Relaxed structures: WSb2

In WSb2, every Sb atom was replaced by P, As or Bi. Each began in the structure of WSb2, and the atoms and the lattice relaxed within its symmetry.

WSb2 (I4/mcm), relaxed in SCAN (VASP):
{"group": "I4/mcm", "cell": {"a": 6.612, "c": 5.663}, "sites": [["Sb", "8h", 0.1563, 0.3437, 0], ["W", "4a", 0, 0, 0.25]]}

WSb2 (I4/mcm), relaxed in rev-vdW-DF2 (CP2K):
{"group": "I4/mcm", "cell": {"a": 6.779, "c": 5.721}, "sites": [["Sb", "8h", 0.1555, 0.3445, 0], ["W", "4a", 0, 0, 0.25]]}

WP2 (I4/mcm), relaxed in r2SCAN (VASP):
{"group": "I4/mcm", "cell": {"a": 5.562, "c": 5.654}, "sites": [["P", "8h", 0.1414, 0.3586, 0], ["W", "4a", 0, 0, 0.25]]}

WP2 (I4/mcm), relaxed in PBEsol (VASP):
{"group": "I4/mcm", "cell": {"a": 5.53, "c": 5.616}, "sites": [["P", "8h", 0.1426, 0.3574, 0], ["W", "4a", 0, 0, 0.25]]}

WP2 (I4/mcm), relaxed in rev-vdW-DF2 (CP2K):
{"group": "I4/mcm", "cell": {"a": 5.588, "c": 5.66}, "sites": [["P", "8h", 0.1425, 0.3575, 0], ["W", "4a", 0, 0, 0.25]]}

WAs2 (I4/mcm), relaxed in PBEsol (VASP):
{"group": "I4/mcm", "cell": {"a": 5.927, "c": 5.646}, "sites": [["As", "8h", 0.1496, 0.3504, 0], ["W", "4a", 0, 0, 0.25]]}

WAs2 (I4/mcm), relaxed in SCAN (VASP):
{"group": "I4/mcm", "cell": {"a": 5.941, "c": 5.59}, "sites": [["As", "8h", 0.1491, 0.3509, 0], ["W", "4a", 0, 0, 0.25]]}

WAs2 (I4/mcm), relaxed in rev-vdW-DF2 (CP2K):
{"group": "I4/mcm", "cell": {"a": 6.02, "c": 5.685}, "sites": [["As", "8h", 0.1499, 0.3501, 0], ["W", "4a", 0, 0, 0.25]]}

WBi2 (I4/mcm), relaxed in r2SCAN (VASP):
{"group": "I4/mcm", "cell": {"a": 7.136, "c": 5.644}, "sites": [["Bi", "8h", 0.1581, 0.3419, 0.5], ["W", "4a", 0, 0, 0.25]]}

WBi2 (I4/mcm), relaxed in PBEsol (VASP):
{"group": "I4/mcm", "cell": {"a": 7.084, "c": 5.589}, "sites": [["Bi", "8h", 0.1579, 0.3421, 0.5], ["W", "4a", 0, 0, 0.25]]}

WBi2 (I4/mcm), relaxed in rev-vdW-DF2 (CP2K):
{"group": "I4/mcm", "cell": {"a": 7.312, "c": 5.616}, "sites": [["Bi", "8h", 0.1577, 0.3423, 0.5], ["W", "4a", 0, 0, 0.25]]}

WAs2 (I4/mcm), held on the lattice of WSb2, relaxed in r2SCAN (VASP):
{"group": "I4/mcm", "cell": {"a": 6.61, "c": 5.759}, "sites": [["As", "8h", 0.1522, 0.3478, 0], ["W", "4a", 0, 0, 0.25]]}

WAs2 (I4/mcm), held on the lattice of WSb2, relaxed in PBEsol (VASP):
{"group": "I4/mcm", "cell": {"a": 6.59, "c": 5.685}, "sites": [["As", "8h", 0.1531, 0.3469, 0], ["W", "4a", 0, 0, 0.25]]}

WAs2 (I4/mcm), held on the lattice of WSb2, relaxed in rev-vdW-DF2 (CP2K):
{"group": "I4/mcm", "cell": {"a": 6.779, "c": 5.721}, "sites": [["As", "8h", 0.1542, 0.3458, 0], ["W", "4a", 0, 0, 0.25]]}
